Ho5Eu3FeGa3 (P63mc)

The starting structure is that of Ho8CoGa3 (P63mc), with the Ho on one of its sites replaced by Eu, and Co replaced by Fe.

VASP relaxed the atoms and the lattice in PBE+U, with PBE PAW potentials (Fe_pv, Ga_d, Eu, Ho_3), a 520 eV cutoff, Gaussian smearing of 0.1 eV, U = 6 eV on Eu f and 3×3×4 k-points along the computed cell's own vectors. The spins are collinear and spin–orbit coupling is left out, so no moment has an orbital part. An atom's moment is the part within a sphere round it, so the atoms' moments needn't add up to the cell's. In a test, such moments on V to Ni lay typically 0.2 to 0.4 μB from measured ordered moments. In a test, a search of spin orders like the one below ended with antiparallel spins for three in four known antiferromagnets, and with parallel ones for seven in eight ferromagnets.

Computing times, on virtual CPUs of a shared Intel Xeon server
Method | k-points | Work | Runs | Total CPU time
PBE+U (VASP) | 3×3×4 | 1 cell of 24 atoms, relaxed | 6 | 77 h
A total includes any relaxation, mostly from another method's geometry, and further runs for band edges, spin states, other properties or references, whose cells and meshes can differ.

The 4f electrons of Ho are frozen in the core, as in Ho³⁺, so no computed moment includes theirs. By Hund's rules the free ion has 10 μB, from spin and orbit together, and a crystal's field can lower that. The PBE+U formation energy is against the pure elements, each relaxed by the same method, and has no fitted corrections. In a test on known compounds, such values lay typically 0.05 eV per atom from measured enthalpies, and over 0.18 in one case of ten. It doesn't show whether the crystal is stable against other compounds.

The crystal is hexagonal (P63mc). Its 24-atom cell in fractional coordinates:
a, b, c = 10.084, 10.084, 7.338 Å; α, β, γ = 90°, 90°, 120°
Fe 0.6667 0.3333 0.99
Fe 0.3333 0.6667 0.49
Ga 0.8393 0.6786 0.4359
Ga 0.8393 0.1607 0.4359
Ga 0.3214 0.1607 0.4359
Ga 0.1607 0.3214 0.9359
Ga 0.1607 0.8393 0.9359
Ga 0.6786 0.8393 0.9359
Eu 0.5367 0.0734 0.706
Eu 0.5367 0.4633 0.706
Eu 0.9266 0.4633 0.706
Eu 0.4633 0.9266 0.206
Eu 0.4633 0.5367 0.206
Eu 0.0734 0.5367 0.206
Ho 0.8282 0.6563 0.0226
Ho 0.8282 0.1718 0.0226
Ho 0.3437 0.1718 0.0226
Ho 0.1718 0.3437 0.5226
Ho 0.1718 0.8282 0.5226
Ho 0.6563 0.8282 0.5226
Ho 0.6667 0.3333 0.3224
Ho 0.3333 0.6667 0.8224
Ho 0 0 0.7309
Ho 0 0 0.2309

Spin moments in μB, without the 4f electrons of Ho, in the same order of atoms:
PBE+U: −0.90 −0.90 −0.02 −0.02 −0.02 −0.02 −0.02 −0.02 6.80 6.80 6.80 6.80 6.80 6.80 0.18 0.18 0.18 0.18 0.18 0.18 0.20 0.20 0.04 0.04

Net spin moment of the 24-atom cell, without the 4f electrons of Ho: PBE+U gives 44.44 μB
Formation energy: PBE+U gives −0.218 eV/atom
Volume: PBE+U gives 26.92 Å³ per atom

In PBE+U the state given has antiparallel spins that don't cancel, and no gap or one of under 0.1 eV. Its spins started with sizes of 3 μB on Fe and 7 μB on Eu. The crystal was first relaxed from a start with the spin of Eu opposed to those of the 3d metals, and two other patterns of signs were then tried at that geometry. The first state is the one given. The nearest other had antiparallel spins that cancel, and lay 14 meV per atom of Eu or Fe above it. An order that wasn't tried may lie lower. The relaxation kept the symmetry of the atoms and their starting spins. Any distortions of under 0.02 Å were then averaged out.